Relaxed structures: VMo2

Films of VMo2 with (001) faces were cut to different thicknesses. Each has the bulk's composition, and bare surfaces. Indices refer to the conventional cell of the ordered crystal (C2/m). On the cubic axes of the simpler crystal in which V and Mo aren't told apart, (001) is of the type {110}. The in-plane lattice was held at the bulk's, and all atoms relaxed.

VMo2 (C2/m), relaxed in PBEsol:
{"group": "C2/m", "cell": {"a": 9.21, "b": 4.335, "c": 5.31, "beta": 124.92}, "sites": [["Mo", "4i", 0.0005, 0.5, 0.2481], ["Mo", "4i", 0.1668, 0, 0.75], ["V", "4i", 0.1675, 0, 0.2538]]}

VMo2 (C2/m), relaxed in r2SCAN+rVV10:
{"group": "C2/m", "cell": {"a": 9.252, "b": 4.352, "c": 5.331, "beta": 124.87}, "sites": [["Mo", "4i", 0.0002, 0.5, 0.2476], ["Mo", "4i", 0.1667, 0, 0.7499], ["V", "4i", 0.1677, 0, 0.2545]]}

The (001) surface of VMo2 (C2/m), 4.4 Å film, relaxed in r2SCAN:
6
Lattice="4.363 0 0 -2.1815 4.6367 0 0 0 15.1938" pbc="T T F"
Mo 2.182 0.754 6.582
Mo 0 2.304 6.582
V 2.182 3.848 6.653
V 0 3.848 8.541
Mo 0 0.754 8.612
Mo 2.182 2.304 8.612

The (001) surface of VMo2 (C2/m), 4.4 Å film, relaxed in PBEsol:
6
Lattice="4.3346 0 0 -2.1673 4.6052 0 0 0 15.1938" pbc="T T F"
Mo 2.167 0.747 6.592
Mo 0 2.291 6.592
V 2.167 3.822 6.653
V 0 3.821 8.541
Mo 0 0.747 8.602
Mo 2.167 2.291 8.602

The (001) surface of VMo2 (C2/m), 4.4 Å film, relaxed in r2SCAN+rVV10:
6
Lattice="4.3525 0 0 -2.1762 4.6262 0 0 0 15.1938" pbc="T T F"
Mo 2.176 0.751 6.577
Mo 0 2.3 6.577
V 2.176 3.839 6.646
V 0 3.839 8.548
Mo 0 0.751 8.616
Mo 2.176 2.3 8.616

The (001) surface of VMo2 (C2/m), 8.7 Å film, relaxed in r2SCAN:
12
Lattice="4.363 0 0 -2.1815 4.6367 0 0 0 19.5456" pbc="T T F"
Mo 2.182 0.738 6.542
Mo 0 2.326 6.544
V 2.182 3.854 6.632
Mo 0 0.749 8.674
Mo 2.182 2.296 8.679
V 0 3.836 8.653
Mo 2.182 0.731 10.871
V 0 2.281 10.893
Mo 2.182 3.82 10.866
V 2.182 2.263 12.914
Mo 0 0.742 13.004
Mo 0 3.791 13.002

The (001) surface of VMo2 (C2/m), 8.7 Å film, relaxed in PBEsol:
12
Lattice="4.3346 0 0 -2.1673 4.6052 0 0 0 19.5456" pbc="T T F"
Mo 2.167 0.728 6.568
Mo 0 2.309 6.569
V 2.167 3.825 6.647
Mo 0 0.743 8.683
Mo 2.167 2.282 8.686
V 0 3.81 8.666
Mo 2.167 0.727 10.863
V 0 2.266 10.88
Mo 2.167 3.793 10.86
V 2.167 2.25 12.899
Mo 0 0.742 12.978
Mo 0 3.766 12.977

The (001) surface of VMo2 (C2/m), 8.7 Å film, relaxed in r2SCAN+rVV10:
12
Lattice="4.3525 0 0 -2.1762 4.6262 0 0 0 19.5456" pbc="T T F"
Mo 2.176 0.737 6.544
Mo 0 2.322 6.546
V 2.176 3.845 6.634
Mo 0 0.748 8.677
Mo 2.176 2.292 8.682
V 0 3.827 8.657
Mo 2.176 0.729 10.869
V 0 2.276 10.888
Mo 2.176 3.811 10.864
V 2.176 2.258 12.912
Mo 0 0.74 13.002
Mo 0 3.781 13

The (001) surface of VMo2 (C2/m), 13.1 Å film, relaxed in r2SCAN:
18
Lattice="4.363 0 0 -2.1815 4.6367 0 0 0 23.8974" pbc="T T F"
Mo 2.182 0.742 6.524
Mo 0 2.327 6.524
V 2.182 3.86 6.609
V 0 3.837 8.639
Mo 0 0.755 8.657
Mo 2.182 2.298 8.67
Mo 2.182 0.731 10.855
V 0 2.283 10.881
Mo 2.182 3.817 10.851
Mo 0 0.721 13.046
V 2.182 2.255 13.016
Mo 0 3.807 13.042
Mo 0 2.24 15.228
Mo 2.182 3.784 15.24
V 2.182 0.702 15.259
V 0 0.679 17.288
Mo 2.182 2.212 17.374
Mo 0 3.796 17.374

The (001) surface of VMo2 (C2/m), 13.1 Å film, relaxed in PBEsol:
18
Lattice="4.3346 0 0 -2.1673 4.6052 0 0 0 23.8974" pbc="T T F"
Mo 2.167 0.728 6.564
Mo 0 2.306 6.563
V 2.167 3.826 6.641
Mo 0 0.744 8.68
Mo 2.167 2.281 8.689
V 0 3.806 8.665
Mo 2.167 0.727 10.861
V 0 2.266 10.883
Mo 2.167 3.788 10.86
Mo 0 0.72 13.037
V 2.167 2.241 13.014
Mo 0 3.78 13.036
V 2.167 0.701 15.233
Mo 0 2.227 15.208
Mo 2.167 3.764 15.217
V 0 0.681 17.257
Mo 2.167 2.201 17.334
Mo 0 3.779 17.334

The (001) surface of VMo2 (C2/m), 13.1 Å film, relaxed in r2SCAN+rVV10:
18
Lattice="4.3525 0 0 -2.1762 4.6262 0 0 0 23.8974" pbc="T T F"
Mo 2.176 0.739 6.531
Mo 0 2.322 6.53
V 2.176 3.85 6.616
V 0 3.827 8.647
Mo 0 0.753 8.665
Mo 2.176 2.293 8.676
Mo 2.176 0.73 10.857
V 0 2.278 10.883
Mo 2.176 3.808 10.854
Mo 0 0.72 13.044
V 2.176 2.25 13.015
Mo 0 3.798 13.04
Mo 0 2.235 15.221
Mo 2.176 3.775 15.233
V 2.176 0.701 15.25
V 0 0.678 17.281
Mo 2.176 2.207 17.367
Mo 0 3.789 17.367

The (001) surface of VMo2 (C2/m), 17.4 Å film, relaxed in r2SCAN:
24
Lattice="4.363 0 0 -2.1815 4.6367 0 0 0 28.2493" pbc="T T F"
Mo 2.182 0.733 6.507
Mo 0 2.32 6.51
V 2.182 3.851 6.597
Mo 0 0.746 8.642
V 0 3.831 8.624
Mo 2.182 2.29 8.653
Mo 2.182 0.727 10.837
Mo 2.182 3.812 10.83
V 0 2.278 10.862
Mo 0 0.72 13.035
V 2.182 2.257 13.004
Mo 0 3.806 13.023
V 2.182 0.703 15.245
Mo 0 2.24 15.214
Mo 2.182 3.79 15.226
V 0 0.682 17.387
Mo 2.182 2.233 17.412
Mo 0 3.785 17.419
Mo 2.182 0.67 19.596
Mo 0 2.214 19.608
V 2.182 3.766 19.625
Mo 0 0.64 21.739
Mo 2.182 2.227 21.743
V 0 3.746 21.652

The (001) surface of VMo2 (C2/m), 17.4 Å film, relaxed in PBEsol:
24
Lattice="4.3346 0 0 -2.1673 4.6052 0 0 0 28.2493" pbc="T T F"
Mo 2.167 0.72 6.562
Mo 0 2.303 6.565
V 2.167 3.82 6.644
Mo 0 0.737 8.68
Mo 2.167 2.273 8.688
V 0 3.801 8.664
Mo 2.167 0.722 10.859
V 0 2.26 10.881
Mo 2.167 3.782 10.855
Mo 0 0.717 13.04
V 2.167 2.241 13.016
Mo 0 3.778 13.032
V 2.167 0.699 15.233
Mo 0 2.223 15.209
Mo 2.167 3.767 15.218
V 0 0.68 17.369
Mo 2.167 2.218 17.391
Mo 0 3.764 17.394
Mo 2.167 0.667 19.561
Mo 0 2.203 19.57
V 2.167 3.744 19.585
V 0 3.726 21.605
Mo 0 0.637 21.685
Mo 2.167 2.22 21.687

The (001) surface of VMo2 (C2/m), 17.4 Å film, relaxed in r2SCAN+rVV10:
24
Lattice="4.3525 0 0 -2.1762 4.6262 0 0 0 28.2493" pbc="T T F"
Mo 2.176 0.731 6.519
Mo 0 2.316 6.522
V 2.176 3.843 6.61
V 0 3.823 8.637
Mo 0 0.745 8.654
Mo 2.176 2.286 8.665
Mo 2.176 0.727 10.844
Mo 2.176 3.803 10.838
V 0 2.273 10.868
Mo 0 0.719 13.037
V 2.176 2.252 13.007
Mo 0 3.798 13.026
V 2.176 0.701 15.242
Mo 0 2.234 15.212
Mo 2.176 3.782 15.223
V 0 0.68 17.381
Mo 2.176 2.227 17.405
Mo 0 3.777 17.411
Mo 2.176 0.667 19.584
Mo 0 2.208 19.595
V 2.176 3.757 19.612
V 0 3.737 21.64
Mo 0 0.637 21.728
Mo 2.176 2.222 21.731
